Hf4WMn5 (P4/mmm)

Hf4WMn5 was built from Ti4WMn5 (P4/mmm) by replacing Ti by Hf.

Our DFT code relaxed the cell in PBEsol, with our DFT code's soft PAW datasets, plane waves to 420 eV, Gaussian smearing of 0.1 eV. A copy was also relaxed with the machine-learned potential PET-OMat-S and r2SCAN (our DFT code).

Computing times, on virtual CPUs of a shared AMD EPYC server
Method | k-points | One run
PBEsol (our DFT code) | 10×10×2 | 90 s on 1 CPU
r2SCAN (our DFT code) | 10×10×2 | 2 min on 1 CPU
PET-OMat-S | n/a | under 1 s on 1 CPU
PBEsol+DMFT (w2dynamics) | 12×12×2 | not given
One run is the wall time to compute the 10-atom cell from scratch, at fixed geometry with those k-points, plus any analysis of its bands, orbitals and charges, which differs between methods. DMFT's k-points and times are for primitive cells, which can have fewer atoms, and one run covers its bands and all the iterations of its loop.

The formation energy's elemental references include antiferromagnetic fcc Mn. Bulk Hf4WMn5 was computed with parallel spins. At its relaxed geometry under PBEsol, the lower of two antiparallel starts ends within 15 meV per magnetic atom, so the true order is left open.

The crystal is tetragonal (P4/mmm). Its primitive cell in POSCAR format:
Hf4WMn5
1.0
3.0738 0 0
0 3.0738 0
0 0 15.5603
Hf Mn W
4 5 1
Direct
0 0 0.1966
0 0 0.8034
0 0 0.398
0 0 0.602
0.5 0.5 0.5
0.5 0.5 0.0903
0.5 0.5 0.9097
0.5 0.5 0.2964
0.5 0.5 0.7036
0 0 0

At 0 K, PBEsol finds no imaginary vibration at the zone centre.

Formation energy (eV/atom): PBEsol gives −0.129, PET-OMat-S gives −0.149
Spin moment per atom (μB): PBEsol gives 0.18, r2SCAN gives 0.25
Volume per atom (Å³): PBEsol gives 14.70, PET-OMat-S gives 15.27
Bulk modulus (GPa): PBEsol gives 194, PET-OMat-S gives 160

It has no band gap in PBEsol, and the states at the Fermi level are mainly Mn d. In VASP, PBEsol converged to another spin state. All-electron LDA in the program FLEUR disagrees on the spin moment per atom, giving 0.00 μB. OptPBE-vdW in the program VASP disagrees on the spin moment per atom, giving 0.00 μB. The hybrid HSE06 in our DFT code has no result, as its electronic state failed the program's own checks. The hybrid HISS in our DFT code has no result, as its electronic state failed the program's own checks. Dynamical mean-field theory (PBEsol+DMFT in w2dynamics; U = 6 eV and J = 0.76 eV on Mn d) describes the paramagnet at 600 K. Such results depend on U and J. The paramagnet is a Fermi liquid. It has a mass enhancement of 1.5 and unscreened d moments of up to 0.7 μB.